Relaxed structures: NbRu2

In NbRu2, every Ru atom was replaced by Co, Cu or Os. Each began in the structure of NbRu2, and the atoms and the lattice relaxed within its symmetry.

NbRu2 (Fd-3m), unstable to distortion according to a learned potential, relaxed in PBEsol (VASP):
{"group": "Fd-3m", "origin": 2, "cell": {"a": 7.137}, "sites": [["Nb", "8a", 0.125, 0.125, 0.125], ["Ru", "16d", 0, 0, 0.5]]}

NbRu2 (Fd-3m), unstable to distortion according to a learned potential, relaxed in PBE (SIESTA):
{"group": "Fd-3m", "origin": 2, "cell": {"a": 7.23}, "sites": [["Nb", "8a", 0.125, 0.125, 0.125], ["Ru", "16d", 0, 0, 0.5]]}

NbCu2 (Fd-3m), relaxed in PBEsol (VASP):
{"group": "Fd-3m", "origin": 2, "cell": {"a": 6.838}, "sites": [["Cu", "16d", 0, 0, 0.5], ["Nb", "8a", 0.125, 0.125, 0.125]]}

NbCu2 (Fd-3m), relaxed in PBE (SIESTA):
{"group": "Fd-3m", "origin": 2, "cell": {"a": 6.925}, "sites": [["Cu", "16d", 0, 0, 0.5], ["Nb", "8a", 0.125, 0.125, 0.125]]}

NbCo2 (Fd-3m), held on the lattice of NbRu2, spin-polarized, relaxed in PBEsol (VASP):
{"group": "Fd-3m", "origin": 2, "cell": {"a": 7.137}, "sites": [["Co", "16d", 0, 0, 0.5], ["Nb", "8a", 0.125, 0.125, 0.125]]}

NbCo2 (Fd-3m), held on the lattice of NbRu2, spin-polarized, relaxed in PBE (SIESTA):
{"group": "Fd-3m", "origin": 2, "cell": {"a": 7.23}, "sites": [["Co", "16d", 0, 0, 0.5], ["Nb", "8a", 0.125, 0.125, 0.125]]}
